Relaxed structures: TaVS5

Hydrostatic pressure was applied to TaVS5. The atoms and the lattice relaxed at each pressure.

TaVS5 (I4mm), at 1 GPa, relaxed in PBEsol (GPAW):
{"group": "I4mm", "cell": {"a": 6.249, "c": 10.929}, "sites": [["S", "2a", 0, 0, 0.0053], ["S", "8c", 0.2447, 0.2447, 0.248], ["Ta", "2a", 0, 0, 0.8007], ["V", "2a", 0, 0, 0.2018]]}

TaVS5 (I4mm), at 3 GPa, relaxed in PBEsol (GPAW):
{"group": "I4mm", "cell": {"a": 6.245, "c": 10.544}, "sites": [["S", "2a", 0, 0, 0.0052], ["S", "8c", 0.2441, 0.2441, 0.2484], ["Ta", "2a", 0, 0, 0.7954], ["V", "2a", 0, 0, 0.2059]]}
